Computed properties of Mo6IrAl (P4/mmm)

This crystal was derived from Mo6IrPt (P4/mmm; itself made from Mo3Pt by substitution) by replacing Pt by Al.

The geometry is from r2SCAN (our DFT code, 500 eV cutoff) under symmetry constraints. Values from PBEsol (our DFT code) and the machine-learned potential PET-MAD-S 1.6 follow a separate relaxation.

Computing times, on virtual CPUs of a shared AMD EPYC server
Method | k-points | One run
r2SCAN (our DFT code) | 10×10×5 | 65 s on 1 CPU
PBEsol (our DFT code) | 10×10×5 | 41 s on 1 CPU
rMS-RPBEl (VASP) | 10×10×5 | not given
SCAN (VASP) | 10×10×5 | not given
PET-MAD-S 1.6 | n/a | under 1 s on 1 CPU
One run is the wall time to compute the 8-atom cell from scratch, at fixed geometry with those k-points, plus any analysis of its bands, orbitals and charges, which differs between methods.

The cell's proportions changed by 26% as it relaxed. The density of states is a broadened average over interpolated bands, and can be 20% or more from the value at the Fermi level itself.

data_Mo6IrAl
_symmetry_space_group_name_H-M 'P4/mmm'
_symmetry_Int_Tables_number 123
_cell_length_a 4.26
_cell_length_b 4.26
_cell_length_c 6.723
_cell_angle_alpha 90
_cell_angle_beta 90
_cell_angle_gamma 90
loop_
_atom_site_label
_atom_site_fract_x
_atom_site_fract_y
_atom_site_fract_z
Mo1 0.5 0.5 0
Mo2 0 0.5 0.2492
Mo3 0.5 0.5 0.5
Ir1 0 0 0.5
Al1 0 0 0

At 0 K, PBEsol finds an imaginary vibration in a supercell of 144 atoms, which may only come from too few k-points, though PBEsol in the program VASP finds no imaginary vibration at the zone centre.

Property | Method and value
Formation energy (eV/atom) | r2SCAN gives −0.037, PBEsol gives −0.032, PET-MAD-S 1.6 gives −0.053
Volume per atom (Å³) | r2SCAN gives 15.25, PBEsol gives 14.99, PET-MAD-S 1.6 gives 15.20
Bulk modulus (GPa) | PBEsol gives 266, PET-MAD-S 1.6 gives 203
Density of states at E_F (states/eV per atom) | r2SCAN gives 0.78, PBEsol gives 0.80
Shear modulus (GPa) | PBEsol gives 86, PET-MAD-S 1.6 gives 70
Debye temperature from elasticity (K) | PBEsol gives 380, PET-MAD-S 1.6 gives 342

It has no band gap in r2SCAN, and the states at the Fermi level are mainly Mo d.